Relaxed structures: BeCdSi2P4

In BeCdSi2P4 at 4 GPa, every Cd atom was replaced by Zn or Sn. Each began in the structure of BeCdSi2P4, and the atoms and the lattice relaxed at 4 GPa within its symmetry.

BeZnSi2P4 (I-4), at 4 GPa, relaxed in PBE (VASP):
{"group": "I-4", "cell": {"a": 5.194, "c": 10.276}, "sites": [["Be", "2d", 0, 0.5, 0.75], ["P", "8g", 0.2352, 0.2504, 0.8688], ["Si", "2a", 0, 0, 0], ["Si", "2c", 0, 0.5, 0.25], ["Zn", "2b", 0, 0, 0.5]]}

BeSnSi2P4 (I-4), at 4 GPa, relaxed in PBE (VASP):
{"group": "I-4", "cell": {"a": 5.374, "c": 10.288}, "sites": [["Be", "2d", 0, 0.5, 0.75], ["P", "8g", 0.2109, 0.2296, 0.8576], ["Si", "2a", 0, 0, 0], ["Si", "2c", 0, 0.5, 0.25], ["Sn", "2b", 0, 0, 0.5]]}
